Orthorhombic SiZr2SnO8 from first principles

SiZr2SnO8 was derived from HfZr2TiO8 (Amm2; itself made from HfO2 by substitution) by replacing Ti by Sn, then replacing Hf by Si.

How was it computed?
VASP relaxed the cell in PBEsol, with PBE PAW potentials (O, Si, Zr_sv, Sn_d), a 520 eV cutoff, Gaussian smearing of 0.1 eV. A copy was also relaxed with the machine-learned potential MACE-MPA-0.

Computing times, on virtual CPUs of a shared server
Method | k-points | One run
PBEsol (VASP) | 10×6×6 | 3.2 min on 2 CPUs
MACE-MPA-0 | n/a | under 1 s on 1 CPU
One run is the wall time to compute the 12-atom cell from scratch, at fixed geometry with those k-points, plus any analysis of its bands, orbitals and charges, which differs between methods.

A machine-learned potential finds that this structure, once disturbed, distorts and gains at least 32 meV per atom.

Where are the atoms?
The crystal is orthorhombic (Amm2). Its primitive cell in POSCAR format:
SiZr2SnO8
1.0
0 3.5901 0
5.4029 0 3.3475
5.4029 0 -3.3475
O Sn Zr Si
8 1 2 1
Direct
0.5 0.3222 0.3222
0 0.2163 0.6372
0 0.8571 0.4615
0.5 0.0889 0.0889
0.5 0.8498 0.8498
0 0.6372 0.2163
0 0.4615 0.8571
0.5 0.5711 0.5711
0 0.9843 0.9843
0.5 0.9907 0.4889
0.5 0.4889 0.9907
0 0.5319 0.5319

What is known of its stability?
At 0 K, MACE-MPA-0 finds it unstable against strain.

What does the calculation predict?
Band gap (eV): PBEsol gives 1.66
Formation energy (eV/atom): PBEsol gives −2.701, MACE-MPA-0 gives −2.679
Volume per atom (Å³): PBEsol gives 10.82, MACE-MPA-0 gives 11.30
Harmonic-mean electron mass (m_e): PBEsol gives 0.352

In PBEsol the gap is indirect; the valence edge is mainly O p; the conduction edge is mainly Sn s and O p.